Relaxed structures: Pb7Sn3

In Pb7Sn3, every Pb atom was replaced by Zn, Ga or Cd. Each began in the structure of Pb7Sn3, and the atoms and the lattice relaxed within its symmetry.

Zn7Sn3 (C2/m), unstable to distortion according to a learned potential, relaxed in r2SCAN (our DFT code) (doubtful: it relaxed to a cell whose proportions differ from the given one's by over 8%):
{"group": "C2/m", "cell": {"a": 13.14, "b": 4.147, "c": 7.51, "beta": 108.36}, "sites": [["Sn", "2c", 0, 0, 0.5], ["Sn", "4i", 0.2187, 0, 0.1691], ["Zn", "2a", 0, 0, 0], ["Zn", "4i", 0.0889, 0.5, 0.3042], ["Zn", "4i", 0.0957, 0.5, 0.9114], ["Zn", "4i", 0.2071, 0, 0.5487]]}

Zn7Sn3 (C2/m), unstable to distortion according to a learned potential, relaxed in HSE06 (our DFT code):
{"group": "C2/m", "cell": {"a": 14.093, "b": 4.061, "c": 7.35, "beta": 110.71}, "sites": [["Sn", "2c", 0, 0, 0.5], ["Sn", "4i", 0.213, 0, 0.1533], ["Zn", "2a", 0, 0, 0], ["Zn", "4i", 0.0928, 0.5, 0.8574], ["Zn", "4i", 0.0971, 0.5, 0.2933], ["Zn", "4i", 0.2022, 0, 0.5519]]}

Ga7Sn3 (C2/m), relaxed in BEEF-vdW (VASP):
{"group": "C2/m", "cell": {"a": 16.541, "b": 4.621, "c": 6.409, "beta": 111.67}, "sites": [["Ga", "2a", 0, 0, 0], ["Ga", "4i", 0.0918, 0.5, 0.8154], ["Ga", "4i", 0.1018, 0.5, 0.305], ["Ga", "4i", 0.1957, 0, 0.5892], ["Sn", "2c", 0, 0, 0.5], ["Sn", "4i", 0.2048, 0, 0.1162]]}

Ga7Sn3 (C2/m), relaxed in HSE06 (our DFT code):
{"group": "C2/m", "cell": {"a": 16.17, "b": 4.53, "c": 6.313, "beta": 111.78}, "sites": [["Ga", "2a", 0, 0, 0], ["Ga", "4i", 0.0911, 0.5, 0.8199], ["Ga", "4i", 0.102, 0.5, 0.3057], ["Ga", "4i", 0.195, 0, 0.5883], ["Sn", "2c", 0, 0, 0.5], ["Sn", "4i", 0.2056, 0, 0.1191]]}

Cd7Sn3 (C2/m), relaxed in BEEF-vdW (VASP):
{"group": "C2/m", "cell": {"a": 16.758, "b": 4.635, "c": 6.718, "beta": 101.38}, "sites": [["Cd", "2a", 0, 0, 0], ["Cd", "4i", 0.0973, 0.5, 0.7999], ["Cd", "4i", 0.1012, 0.5, 0.3041], ["Cd", "4i", 0.2004, 0, 0.5969], ["Sn", "2c", 0, 0, 0.5], ["Sn", "4i", 0.1981, 0, 0.101]]}

Cd7Sn3 (C2/m), relaxed in r2SCAN (our DFT code):
{"group": "C2/m", "cell": {"a": 16.352, "b": 4.526, "c": 6.535, "beta": 101.91}, "sites": [["Cd", "2a", 0, 0, 0], ["Cd", "4i", 0.0956, 0.5, 0.8013], ["Cd", "4i", 0.1022, 0.5, 0.3067], ["Cd", "4i", 0.2006, 0, 0.5965], ["Sn", "2c", 0, 0, 0.5], ["Sn", "4i", 0.1974, 0, 0.1006]]}

Cd7Sn3 (C2/m), relaxed in HSE06 (our DFT code):
{"group": "C2/m", "cell": {"a": 16.462, "b": 4.55, "c": 6.562, "beta": 101.82}, "sites": [["Cd", "2a", 0, 0, 0], ["Cd", "4i", 0.0965, 0.5, 0.7999], ["Cd", "4i", 0.1022, 0.5, 0.3056], ["Cd", "4i", 0.2006, 0, 0.5976], ["Sn", "2c", 0, 0, 0.5], ["Sn", "4i", 0.1974, 0, 0.1]]}
